Computed properties of Ca3La6B2CSn3 (C2/m)

Ca3La6B2CSn3 was derived from CaLa2CSn (P4/mmm) by replacing 66.7% of the C by B in an ordered pattern.

We optimised the atoms and lattice with plane-wave r2SCAN in VASP, keeping the symmetry. For comparison we relaxed it with PBEsol (VASP) and the machine-learned potential PET-OMAD-S.

Computing times, on virtual CPUs of a shared AMD EPYC server
Method | k-points | One run
r2SCAN (VASP) | 5×5×3 | 5.3 min on 16 CPUs
PBEsol (VASP) | 5×5×3 | 3.8 min on 12 CPUs
PET-OMAD-S | n/a | under 1 s on 1 CPU
One run is the wall time to compute the 15-atom cell from scratch, at fixed geometry with those k-points, plus any analysis of its bands, orbitals and charges, which differs between methods.

The formation energy's elemental references include diamond-cubic C. The density of states is a broadened average over interpolated bands, and can be 20% or more from the value at the Fermi level itself.

The crystal is monoclinic (C2/m). Its primitive cell in POSCAR format:
Ca3La6B2CSn3
1.0
5.2241 -0.0055 5.198
-0.0055 5.2241 5.198
-5.2169 -5.2169 5.1964
B C Ca Sn La
2 1 3 3 6
Direct
0.1628 0.1628 0.1695
0.5039 0.5039 0.4972
0.8333 0.8333 0.8333
0.9926 0.9926 0.0016
0.3333 0.3333 0.3333
0.6741 0.6741 0.665
0.1674 0.1674 0.6689
0.4993 0.4993 0.9977
0.8333 0.8333 0.3333
0.9965 0.5014 0.9939
0.3333 0.8333 0.3333
0.6702 0.1653 0.6728
0.5014 0.9965 0.9939
0.8333 0.3333 0.3333
0.1653 0.6702 0.6728

At 0 K, PET-OMAD-S finds it unstable, with imaginary vibration at the zone centre (down to 59i cm⁻¹). Its r2SCAN energy of mixing from CaLa2CSn and CaLa2BSn in the P4/mmm structure is +4 meV/atom.

Formation energy (eV/atom): r2SCAN gives −0.473, PBEsol gives −0.354, PET-OMAD-S gives −0.361
Volume per atom (Å³): r2SCAN gives 28.36, PBEsol gives 27.13, PET-OMAD-S gives 27.25
Density of states within 0.4 eV of E_F (states/eV per atom): r2SCAN gives 0.45, PBEsol gives 0.49

It has no band gap in r2SCAN, and the states at the Fermi level are mainly La d and B p.